Computed properties of K2Fe2AlGaH12 (C2)

This crystal was modelled from KOsAlH6 (P312) by replacing Os by Fe, then replacing 50% of the Al by Ga in an ordered pattern.

VASP relaxed the cell in r2SCAN, with PBE PAW potentials (H, Al, K_sv, Fe, Ga_d), a 520 eV cutoff, Gaussian smearing of 0.02 eV. That geometry also served for the hybrid HSE06 (VASP).

Computing times, on virtual CPUs of a shared AMD EPYC server
Method | k-points | One run
r2SCAN (VASP) | 5×5×5 | not given
r2SCAN (GPAW) | 5×5×5 | 5.6 min on 8 CPUs
v2-sregTM (VASP) | 5×5×5 | not given
mBJ (VASP) | 5×5×5 | not given
DD-RSH-CAM (VASP) | 3×3×3 | not given
HSE06 (VASP) | 3×3×3 | not given
One run is the wall time to compute the 18-atom cell from scratch, at fixed geometry with those k-points, plus any analysis of its bands, orbitals and charges, which differs between methods. One run of DD-RSH-CAM (VASP) leaves out the run for its permittivity.

The properties listed below are for a state with no moment on Fe.

data_K2Fe2AlGaH12
_symmetry_space_group_name_H-M 'C2'
_symmetry_Int_Tables_number 5
_cell_length_a 12.473
_cell_length_b 7.44
_cell_length_c 4.294
_cell_angle_alpha 90
_cell_angle_beta 110.12
_cell_angle_gamma 90
loop_
_atom_site_label
_atom_site_fract_x
_atom_site_fract_y
_atom_site_fract_z
H1 0.4146 0.0577 0.2697
H2 0.0827 0.0606 0.233
H3 0.0848 0.4164 0.3001
H4 0.417 0.4216 0.2079
H5 0.0817 0.2691 0.7245
H6 0.0861 0.7742 0.224
Ga1 0 0.5837 0
Al1 0 0.0832 0.5
K1 0.2498 0.2503 0.2425
Fe1 0 0.4166 0.5
Fe2 0 0.9168 0

At 0 K, the machine-learned potential SevenNet-l3i5+D3(BJ) finds it unstable, with imaginary vibration in a supercell of 36 atoms (down to 39i cm⁻¹).

Property | r2SCAN | HSE06
Band gap (eV) | 1.71 | 3.53
Formation energy (eV/atom) | −0.162 | n/a
Volume per atom (Å³) | 10.39 | n/a
Harmonic-mean electron mass (m_e) | 1.367 | n/a

In r2SCAN the gap is nearly direct in this ordered cell; the valence edge is mainly Fe d; the conduction edge is mainly Fe d. The hybrid DD-RSH-CAM in the program VASP disagrees on the band gap, giving 4.83 eV. mBJ in the program VASP disagrees on the harmonic-mean electron mass, giving 1.745 m_e.